Relaxed structures: Mo4WAl

Biaxial strain was applied to Mo4WAl in the (001) plane. Positive strain is tensile. Indices refer to the conventional cell of the ordered crystal (C2/m). The atoms and the rest of the lattice relaxed, so that the only stress is the imposed one.

Mo4WAl (C2/m), relaxed in HSE06:
{"group": "C2/m", "cell": {"a": 9.864, "b": 3.133, "c": 6.293, "beta": 108.84}, "sites": [["Al", "2c", 0, 0, 0.5], ["Mo", "4i", 0.169, 0.5, 0.839], ["Mo", "4i", 0.1751, 0.5, 0.3332], ["W", "2a", 0, 0, 0]]}

Mo4WAl (C2/m), -2% biaxial strain in the (001) plane, relaxed in r2SCAN:
{"group": "C2/m", "cell": {"a": 9.695, "b": 3.083, "c": 6.399, "beta": 108.12}, "sites": [["Al", "2c", 0, 0, 0.5], ["Mo", "4i", 0.1675, 0.5, 0.8386], ["Mo", "4i", 0.1743, 0.5, 0.3334], ["W", "2a", 0, 0, 0]]}

Mo4WAl (C2/m), -2% biaxial strain in the (001) plane, relaxed in PBEsol:
{"group": "C2/m", "cell": {"a": 9.638, "b": 3.065, "c": 6.367, "beta": 108.11}, "sites": [["Al", "2c", 0, 0, 0.5], ["Mo", "4i", 0.1674, 0.5, 0.8385], ["Mo", "4i", 0.174, 0.5, 0.3335], ["W", "2a", 0, 0, 0]]}

Mo4WAl (C2/m), -2% biaxial strain in the (001) plane, relaxed in HSE06:
{"group": "C2/m", "cell": {"a": 9.666, "b": 3.071, "c": 6.37, "beta": 108.18}, "sites": [["Al", "2c", 0, 0, 0.5], ["Mo", "4i", 0.1681, 0.5, 0.8392], ["Mo", "4i", 0.1751, 0.5, 0.3333], ["W", "2a", 0, 0, 0]]}

Mo4WAl (C2/m), -1% biaxial strain in the (001) plane, relaxed in r2SCAN:
{"group": "C2/m", "cell": {"a": 9.794, "b": 3.114, "c": 6.355, "beta": 108.4}, "sites": [["Al", "2c", 0, 0, 0.5], ["Mo", "4i", 0.1679, 0.5, 0.8385], ["Mo", "4i", 0.1743, 0.5, 0.3333], ["W", "2a", 0, 0, 0]]}

Mo4WAl (C2/m), -1% biaxial strain in the (001) plane, relaxed in PBEsol:
{"group": "C2/m", "cell": {"a": 9.736, "b": 3.096, "c": 6.319, "beta": 108.39}, "sites": [["Al", "2c", 0, 0, 0.5], ["Mo", "4i", 0.1678, 0.5, 0.8384], ["Mo", "4i", 0.174, 0.5, 0.3335], ["W", "2a", 0, 0, 0]]}

Mo4WAl (C2/m), -1% biaxial strain in the (001) plane, relaxed in HSE06:
{"group": "C2/m", "cell": {"a": 9.765, "b": 3.102, "c": 6.33, "beta": 108.48}, "sites": [["Al", "2c", 0, 0, 0.5], ["Mo", "4i", 0.1686, 0.5, 0.8391], ["Mo", "4i", 0.1751, 0.5, 0.3333], ["W", "2a", 0, 0, 0]]}

Mo4WAl (C2/m), +1% biaxial strain in the (001) plane, relaxed in r2SCAN:
{"group": "C2/m", "cell": {"a": 9.991, "b": 3.177, "c": 6.278, "beta": 109.16}, "sites": [["Al", "2c", 0, 0, 0.5], ["Mo", "4i", 0.1687, 0.5, 0.8382], ["Mo", "4i", 0.1744, 0.5, 0.3335], ["W", "2a", 0, 0, 0]]}

Mo4WAl (C2/m), +1% biaxial strain in the (001) plane, relaxed in PBEsol:
{"group": "C2/m", "cell": {"a": 9.933, "b": 3.159, "c": 6.237, "beta": 109.11}, "sites": [["Al", "2c", 0, 0, 0.5], ["Mo", "4i", 0.1686, 0.5, 0.838], ["Mo", "4i", 0.174, 0.5, 0.3336], ["W", "2a", 0, 0, 0]]}

Mo4WAl (C2/m), +1% biaxial strain in the (001) plane, relaxed in HSE06:
{"group": "C2/m", "cell": {"a": 9.962, "b": 3.165, "c": 6.26, "beta": 109.24}, "sites": [["Al", "2c", 0, 0, 0.5], ["Mo", "4i", 0.1694, 0.5, 0.8389], ["Mo", "4i", 0.1751, 0.5, 0.3334], ["W", "2a", 0, 0, 0]]}

Mo4WAl (C2/m), +2% biaxial strain in the (001) plane, relaxed in r2SCAN:
{"group": "C2/m", "cell": {"a": 10.09, "b": 3.208, "c": 6.244, "beta": 109.61}, "sites": [["Al", "2c", 0, 0, 0.5], ["Mo", "4i", 0.1691, 0.5, 0.8382], ["Mo", "4i", 0.1742, 0.5, 0.3338], ["W", "2a", 0, 0, 0]]}

Mo4WAl (C2/m), +2% biaxial strain in the (001) plane, relaxed in PBEsol:
{"group": "C2/m", "cell": {"a": 10.031, "b": 3.19, "c": 6.201, "beta": 109.54}, "sites": [["Al", "2c", 0, 0, 0.5], ["Mo", "4i", 0.169, 0.5, 0.8379], ["Mo", "4i", 0.1738, 0.5, 0.3338], ["W", "2a", 0, 0, 0]]}

Mo4WAl (C2/m), +2% biaxial strain in the (001) plane, relaxed in HSE06:
{"group": "C2/m", "cell": {"a": 10.061, "b": 3.196, "c": 6.228, "beta": 109.68}, "sites": [["Al", "2c", 0, 0, 0.5], ["Mo", "4i", 0.1699, 0.5, 0.8388], ["Mo", "4i", 0.1751, 0.5, 0.3338], ["W", "2a", 0, 0, 0]]}

Mo4WAl (C2/m), +2% biaxial strain in the (001) plane, other dimensions held, relaxed in r2SCAN:
{"group": "C2/m", "cell": {"a": 10.09, "b": 3.208, "c": 6.328, "beta": 109.1}, "sites": [["Al", "2c", 0, 0, 0.5], ["Mo", "4i", 0.1692, 0.5, 0.839], ["Mo", "4i", 0.1747, 0.5, 0.3331], ["W", "2a", 0, 0, 0]]}

Mo4WAl (C2/m), +2% biaxial strain in the (001) plane, other dimensions held, relaxed in PBEsol:
{"group": "C2/m", "cell": {"a": 10.031, "b": 3.19, "c": 6.289, "beta": 109.08}, "sites": [["Al", "2c", 0, 0, 0.5], ["Mo", "4i", 0.169, 0.5, 0.8388], ["Mo", "4i", 0.1744, 0.5, 0.3331], ["W", "2a", 0, 0, 0]]}

Mo4WAl (C2/m), +2% biaxial strain in the (001) plane, other dimensions held, relaxed in HSE06:
{"group": "C2/m", "cell": {"a": 10.061, "b": 3.196, "c": 6.307, "beta": 109.19}, "sites": [["Al", "2c", 0, 0, 0.5], ["Mo", "4i", 0.17, 0.5, 0.8397], ["Mo", "4i", 0.1754, 0.5, 0.3331], ["W", "2a", 0, 0, 0]]}
